Triclinic BaAlGaSiSe6 from first principles

BaAlGaSiSe6 was derived from BaGa2SiSe6 (P1) by replacing 50% of the Ga by Al in an ordered pattern.

How was it computed?
Structure relaxed by r2SCAN in our DFT code. Also run on that structure: G0W0@PBEsol (VASP). Relaxed separately: PBEsol (our DFT code).

Computing times, on virtual CPUs of a shared AMD EPYC server
Method | k-points | One run
r2SCAN (our DFT code) | 4×4×4 | 2 min on 1 CPU
PBEsol (our DFT code) | 4×4×4 | 70 s on 1 CPU
r2SCAN+D3(BJ)-ATM (our DFT code) | 4×4×4 | 61 s on 1 CPU
HSE06 (VASP) | 2×2×2 | not given
DSH (our DFT code) | 2×2×2 | 75 s on 1 CPU
G0W0@PBEsol (VASP) | 2×2×2 | not given
evGW0@r2SCAN (VASP) | 2×2×2 | not given
One run is the wall time to compute the 10-atom cell from scratch, at fixed geometry with those k-points, plus any analysis of its bands, orbitals and charges, which differs between methods. One run of DSH (our DFT code) leaves out the run for its permittivity.

The G0W0@PBEsol k-mesh misses a band edge, which was reached by a step of 0.16 eV along the r2SCAN bands.

What does the calculation predict?
Band gap (eV): r2SCAN gives 2.77, G0W0@PBEsol gives 3.37, PBEsol gives 2.09
Formation energy (eV/atom): r2SCAN gives −1.133, PBEsol gives −0.950
Volume per atom (Å³): r2SCAN gives 26.90, PBEsol gives 25.76
Mean static permittivity: r2SCAN gives 13.1, PBEsol gives 14.1
Bulk modulus (GPa): PBEsol gives 31

In r2SCAN the gap is indirect; the valence edge is mainly Se p. The self-consistent evGW0@r2SCAN in the program VASP gives a band gap of 3.69 eV.

What is known of its stability?
At 0 K, r2SCAN finds no imaginary vibration at the zone centre.

Where are the atoms?
The crystal is triclinic (P1). Its primitive cell in POSCAR format:
BaAlGaSiSe6
1.0
6.4686 0.0237 -0.0764
-0.9494 6.5024 0.0549
-1.5373 -1.3345 6.4016
Si Al Ga Se Ba
1 1 1 6 1
Direct
0.3975 0.833 0.5624
0.5525 0.403 0.8298
0.8137 0.5437 0.4207
0.139 0.6103 0.2973
0.2662 0.139 0.585
0.4524 0.7435 0.8827
0.5921 0.2702 0.143
0.7128 0.8852 0.47
0.894 0.4535 0.759
0.0179 0.0033 0.9926